Relaxed structures: Ba2ScTaO6

In Ba2ScTaO6, every Ta atom was replaced by Nb or Bi. Each began in the structure of Ba2ScTaO6, and the atoms and the lattice relaxed within its symmetry.

Ba2ScNbO6 (Pmm2), relaxed in PBE (GPAW):
{"group": "Pmm2", "cell": {"a": 4.126, "b": 8.324, "c": 4.208}, "sites": [["Ba", "2g", 0, 0.2301, 0.9514], ["Nb", "1d", 0.5, 0.5, 0.4271], ["O", "1a", 0, 0, 0.4614], ["O", "1b", 0, 0.5, 0.4668], ["O", "1c", 0.5, 0, 0.9639], ["O", "1d", 0.5, 0.5, 0.9824], ["O", "2h", 0.5, 0.2672, 0.477], ["Sc", "1c", 0.5, 0, 0.4612]]}

Ba2ScBiO6 (P4/mmm), unstable to distortion according to a learned potential, relaxed in PBE (GPAW) (doubtful):
{"group": "P4/mmm", "cell": {"a": 4.254, "c": 8.487}, "sites": [["Ba", "2g", 0, 0, 0.2282], ["Bi", "1d", 0.5, 0.5, 0.5], ["O", "2e", 0, 0.5, 0.5], ["O", "2f", 0, 0.5, 0], ["O", "2h", 0.5, 0.5, 0.2539], ["Sc", "1c", 0.5, 0.5, 0]]}

Ba2ScBiO6 (Pmm2), held on the lattice of Ba2ScTaO6, relaxed in PBE (GPAW):
{"group": "Pmm2", "cell": {"a": 4.13, "b": 8.39, "c": 4.158}, "sites": [["Ba", "2g", 0, 0.2275, 0.9619], ["Bi", "1d", 0.5, 0.5, 0.4619], ["O", "1a", 0, 0, 0.4619], ["O", "1b", 0, 0.5, 0.4625], ["O", "1c", 0.5, 0, 0.9619], ["O", "1d", 0.5, 0.5, 0.962], ["O", "2h", 0.5, 0.2543, 0.4619], ["Sc", "1c", 0.5, 0, 0.4619]]}
